Tetragonal Cr4Fe from first principles

The starting structure is a calculated one from the Alexandria database (agm003193490).

VASP relaxed the cell in r2SCAN, with PBE PAW potentials (Cr, Fe), a 500 eV cutoff, Gaussian smearing of 0.1 eV. That geometry also served for r2SCAN-L (VASP). A copy was also relaxed with PBEsol (Quantum ESPRESSO) and the machine-learned potential MACE-MPA-0.

Computing times, on virtual CPUs of a shared Intel Xeon server
Method | k-points | One run
r2SCAN (VASP) | 14×14×14 | not given
r2SCAN (GPAW) | 14×14×14 | 19 min on 8 CPUs
PBEsol (Quantum ESPRESSO) | 14×14×14 | not given
r2SCAN+SOC (VASP) | 14×14×14 | not given
r2SCAN+rVV10 (VASP) | 14×14×14 | not given
r2SCAN-L (VASP) | 14×14×14 | not given
MACE-MPA-0 | n/a | 1.1 s on 1 CPU
PBEsol+DMFT (w2dynamics) | 14×14×14 | not given
One run is the wall time to compute the 5-atom cell from scratch, at fixed geometry with those k-points, plus any analysis of its bands, orbitals and charges, which differs between methods. DMFT's k-points and times are for primitive cells, which can have fewer atoms, and one run covers its bands and all the iterations of its loop.

r2SCAN tends to overstate a metal's moments. r2SCAN-L is an orbital-free form of r2SCAN, which takes the density's Laplacian in place of the kinetic energy density. The density of states is a broadened average over interpolated bands, and can be 20% or more from the value at the Fermi level itself. The spins were started parallel, and another order may lie lower.

Formation energy (eV/atom): r2SCAN gives 0.343, PBEsol gives 0.082, MACE-MPA-0 gives 0.102
Spin moment per atom (μB): r2SCAN gives 0.47, PBEsol gives 0.32, r2SCAN-L gives 0.42
Volume per atom (Å³): r2SCAN gives 11.28, PBEsol gives 11.01, MACE-MPA-0 gives 11.70
Bulk modulus (GPa): MACE-MPA-0 gives 188
Density of states at E_F (states/eV per atom): r2SCAN gives 0.80, PBEsol gives 1.15, r2SCAN-L gives 0.97

It has no band gap in r2SCAN, and the states at the Fermi level are mainly Cr d. Dynamical mean-field theory (PBEsol+DMFT in w2dynamics; U = 4.5 eV and J = 0.7 eV on Cr d; U = 6.6 eV and J = 0.82 eV on Fe d) describes the paramagnet at 600 K. Such results depend on U and J. The paramagnet is a Fermi liquid. It has a mass enhancement of 1.7 and unscreened d moments of up to 0.9 μB.

At 0 K, MACE-MPA-0 finds no imaginary vibration in a supercell of 40 atoms. In r2SCAN it is unstable against its elements.

The crystal is tetragonal, I4/m (No. 87), with a = 6.298 Å, c = 2.843 Å. Its sites are Cr 8h (0.196, 0.396, 0); Fe 2a (0, 0, 0).